Relaxed structures: CdMnSe2

In CdMnSe2, one Se atom in 16 (next to 3 Cd and 1 Mn) was replaced by P, S or Cl. All runs used one cell of 32 atoms, in which the atoms and the lattice relaxed.

P substituting for Se (next to 3 Cd and 1 Mn) in CdMnSe2 (Cm), 1 in 16, spin-polarized, relaxed in r2SCAN:
32
Lattice="-4.2698 -7.3955 0 -2.1098 6.1484 -6.8215 8.4487 -4.8779 -6.788" pbc="T T T"
Se 2.067 -3.659 -12.676
Se 4.226 0.025 -12.73
Mn 4.17 -7.342 -10.213
Mn -2.142 -3.724 -10.153
Mn 6.309 -3.638 -10.213
Mn 0.019 0.019 -10.153
Mn 4.209 0.035 -10.192
Mn 2.062 -3.656 -10.136
Se 4.197 -4.888 -9.477
Se 6.328 -1.188 -9.465
Se -0.033 -4.93 -9.377
Se 2.119 -1.204 -9.377
Cd 2.047 -8.577 -6.812
Cd 4.195 -4.887 -6.836
Cd -2.134 -1.233 -6.846
Cd -0.128 -4.988 -6.679
Cd 2.12 -1.093 -6.679
Cd 0.099 2.408 -6.733
Se 2.111 -6.134 -5.855
Se -4.275 -2.46 -5.942
Se -0.005 -2.463 -5.912
Se 4.232 -2.459 -5.855
Se -2.142 1.234 -5.942
P -2.162 -6.147 -5.784
Mn -2.136 -6.162 -3.425
Mn 0.002 -2.466 -3.399
Se -0.048 -7.368 -2.702
Se -2.148 -3.722 -2.736
Se 0.014 0.024 -2.736
Se 2.092 -3.673 -2.596
Cd -2.159 -3.709 -0.061
Cd -0.002 0.027 -0.061

P substituting for Se (next to 3 Cd and 1 Mn) in CdMnSe2 (Cm), 1 in 16, spin-polarized, relaxed in PBEsol:
32
Lattice="-4.1881 -7.2541 0 -2.0597 6.0252 -6.7287 8.3189 -4.8029 -6.7382" pbc="T T T"
Se 4.179 0.005 -12.555
Se 2.069 -3.613 -12.515
Mn 4.137 -7.23 -10.098
Mn 6.236 -3.595 -10.098
Mn 4.157 0.018 -10.076
Mn -2.074 -3.663 -10.024
Mn 2.059 -3.607 -10.033
Mn 0.041 0 -10.024
Se 4.144 -4.81 -9.416
Se 6.231 -1.18 -9.399
Se -0.004 -4.846 -9.308
Se 2.101 -1.201 -9.308
Cd 2.032 -8.427 -6.767
Cd 4.136 -4.806 -6.797
Cd -2.075 -1.22 -6.785
Cd 0.121 2.348 -6.685
Cd -0.119 -4.925 -6.643
Cd 2.112 -1.062 -6.643
Se 2.09 -6.028 -5.771
Se -4.173 -2.428 -5.827
Se 0.024 -2.432 -5.816
Se 4.171 -2.423 -5.771
Se -2.078 1.201 -5.827
P -2.112 -6.035 -5.662
Mn -2.094 -6.045 -3.382
Mn 0.002 -2.419 -3.36
Se -0.042 -7.23 -2.703
Se -2.094 -3.653 -2.715
Se 0.023 0.014 -2.715
Se 2.051 -3.602 -2.615
Cd -2.111 -3.636 -0.068
Cd -0.001 0.019 -0.068

S substituting for Se (next to 3 Cd and 1 Mn) in CdMnSe2 (Cm), 1 in 16, spin-polarized, relaxed in r2SCAN:
32
Lattice="-4.2442 -7.3511 0 -2.09 6.1074 -6.9073 8.4191 -4.8608 -6.9029" pbc="T T T"
Se 2.108 -3.667 -12.851
Se 4.209 0.02 -12.875
Mn 4.199 -7.323 -10.332
Mn -2.121 -3.675 -10.328
Mn 2.087 -3.655 -10.312
Mn 6.319 -3.651 -10.332
Mn 0 -0.001 -10.328
Mn 4.218 0.015 -10.338
Se -0.03 -4.894 -9.551
Se 4.196 -4.873 -9.578
Se 2.102 -1.202 -9.551
Se 6.321 -1.199 -9.579
Cd 2.084 -8.554 -6.928
Cd -0.085 -4.914 -6.893
Cd 4.171 -4.859 -6.926
Cd -2.127 -1.222 -6.945
Cd 2.091 -1.145 -6.893
Cd 0.07 2.41 -6.901
S -2.126 -6.124 -5.964
Se 2.067 -6.107 -5.952
Se -4.218 -2.48 -5.962
Se -0.008 -2.446 -5.959
Se 4.2 -2.412 -5.952
Se -2.083 1.217 -5.962
Mn -2.127 -6.123 -3.543
Mn -0.002 -2.449 -3.423
Se -0.044 -7.326 -2.692
Se -2.121 -3.694 -2.694
Se 0.016 0.008 -2.694
Se 2.102 -3.664 -2.65
Cd -2.116 -3.677 -0.039
Cd 0.004 -0.005 -0.039

S substituting for Se (next to 3 Cd and 1 Mn) in CdMnSe2 (Cm), 1 in 16, spin-polarized, relaxed in PBEsol:
32
Lattice="-4.1924 -7.2615 0 -2.0323 6.0144 -6.8079 8.2487 -4.7624 -6.8009" pbc="T T T"
Se 4.132 0.035 -12.66
Se 2.061 -3.61 -12.636
Mn 4.099 -7.205 -10.166
Mn -2.095 -3.63 -10.161
Mn 2.035 -3.595 -10.15
Mn 6.193 -3.578 -10.166
Mn 0 -0.001 -10.161
Mn 4.14 0.03 -10.175
Se 4.1 -4.788 -9.467
Se 6.2 -1.159 -9.469
Se -0.047 -4.824 -9.438
Se 2.058 -1.178 -9.438
Cd -2.098 -1.209 -6.857
Cd 2.014 -8.424 -6.84
Cd -0.105 -4.843 -6.801
Cd 4.07 -4.77 -6.838
Cd 2.045 -1.118 -6.801
Cd 0.072 2.379 -6.813
S -2.106 -6.045 -5.857
Se 2.012 -6.017 -5.834
Se -4.147 -2.461 -5.847
Se -0.014 -2.413 -5.844
Se 4.121 -2.365 -5.834
Se -2.039 1.191 -5.847
Mn -2.108 -6.045 -3.493
Mn -0.011 -2.414 -3.36
Se -0.072 -7.22 -2.68
Se -2.096 -3.651 -2.683
Se 0.018 0.01 -2.683
Se 2.048 -3.603 -2.639
Cd -2.094 -3.628 -0.051
Cd -0.001 -0.003 -0.051

Cl substituting for Se (next to 3 Cd and 1 Mn) in CdMnSe2 (Cm), 1 in 16, spin-polarized, relaxed in r2SCAN:
32
Lattice="-4.2644 -7.3861 0 -2.0915 6.1316 -6.9692 8.4469 -4.8768 -6.9685" pbc="T T T"
Se 2.112 -3.681 -12.986
Se 4.238 0.015 -12.991
Mn 2.103 -3.676 -10.457
Mn 4.255 0.005 -10.457
Mn 4.211 -7.342 -10.408
Mn -2.126 -3.689 -10.445
Mn 6.331 -3.669 -10.408
Mn 0 -0.007 -10.445
Se -0.03 -4.92 -9.687
Se 2.113 -1.207 -9.687
Se 6.354 -1.206 -9.675
Se 4.2 -4.887 -9.65
Cd 2.09 -8.593 -7.018
Cd 4.197 -4.885 -6.978
Cd 0.047 -4.845 -7.048
Cd 2.087 -1.311 -7.048
Cd -2.142 -1.226 -7.033
Cd -4.212 2.432 -6.977
Cd -0.093 2.516 -7.044
Cd -2.08 6.125 -6.977
Se 2.07 -6.145 -6.011
Se -4.209 -2.485 -5.986
Se -0.037 -2.441 -5.986
Se 4.225 -2.413 -6.011
Se -2.085 1.195 -5.986
Cl -2.15 -6.145 -5.906
Mn -2.156 -6.141 -3.388
Mn 0.003 -2.463 -3.444
Se -0.041 -7.362 -2.722
Se -2.124 -3.692 -2.688
Se 2.12 -3.686 -2.709
Se 0.003 -0.008 -2.688

Cl substituting for Se (next to 3 Cd and 1 Mn) in CdMnSe2 (Cm), 1 in 16, spin-polarized, relaxed in PBEsol:
32
Lattice="-4.1946 -7.2652 0 -2.0154 6.0071 -6.8568 8.238 -4.7562 -6.8668" pbc="T T T"
Se 4.153 0.024 -12.75
Se 2.067 -3.615 -12.731
Mn -2.093 -3.627 -10.251
Mn 2.041 -3.6 -10.253
Mn -0.003 -0.006 -10.251
Mn 4.168 0.015 -10.271
Mn 4.103 -7.192 -10.222
Mn 6.182 -3.59 -10.222
Se -0.047 -4.838 -9.551
Se 2.069 -1.173 -9.551
Se 6.221 -1.17 -9.561
Se 4.094 -4.785 -9.519
Cd 0.069 -4.728 -6.957
Cd 2.032 -1.328 -6.957
Cd -2.117 -1.199 -6.975
Cd -0.131 2.497 -6.964
Cd 2.021 -8.432 -6.944
Cd 4.075 -4.775 -6.883
Cl -2.103 -6.051 -5.884
Se 2.008 -6.041 -5.874
Se 4.138 -2.352 -5.874
Se -4.103 -2.457 -5.845
Se -0.061 -2.386 -5.849
Se -2.021 1.149 -5.845
Mn -2.139 -6.03 -3.414
Mn -0.013 -2.414 -3.359
Se -0.08 -7.219 -2.73
Se -2.081 -3.648 -2.671
Se 2.061 -3.612 -2.696
Se 0.021 -0.007 -2.671
Cd -2.091 -3.639 -0.027
Cd 0.009 -0.002 -0.027
